Relaxed structures: BiSb3SeTe5

Sheets with different numbers of (100) layers were taken from layered BiSb3SeTe5, stacked as in the bulk. Indices refer to the conventional cell of the ordered crystal (Cm). Each sheet stands free in vacuum, and its atoms and in-plane lattice relaxed.

A sheet of BiSb3SeTe5 (Cm), 1 layer, relaxed in PBE+D3(BJ) (VASP):
10
Lattice="7.3224 0 0 0 4.2237 0 0 0 20.3692" pbc="T T F"
Te 4.937 0 6.462
Te 1.193 2.112 6.596
Sb 6.078 2.112 8.23
Bi 2.519 0 8.369
Te 7.288 0 10.214
Se 3.671 2.112 10.261
Sb 4.808 0 12.099
Sb 1.262 2.112 12.118
Te 6.09 2.112 13.774
Te 2.427 0 13.894

A sheet of BiSb3SeTe5 (Cm), 2 layers, relaxed in PBE+D3(BJ) (VASP):
20
Lattice="7.3401 0 0 0 4.2385 0 0 0 30.2821" pbc="T T F"
Te 4.953 0 6.436
Te 1.2 2.119 6.565
Sb 6.095 2.119 8.192
Bi 2.527 0 8.331
Te 7.309 0 10.174
Se 3.689 2.119 10.218
Sb 4.828 0 12.053
Sb 1.271 2.119 12.058
Te 6.118 2.119 13.726
Te 2.429 0 13.849
Te 3.708 2.119 16.431
Te 7.298 0 16.549
Sb 4.854 0 18.205
Bi 1.284 2.119 18.328
Se 2.44 0 20.212
Te 6.068 2.119 20.169
Sb 3.585 2.119 22.046
Sb 0.027 0 22.071
Te 4.862 0 23.718
Te 1.195 2.119 23.834
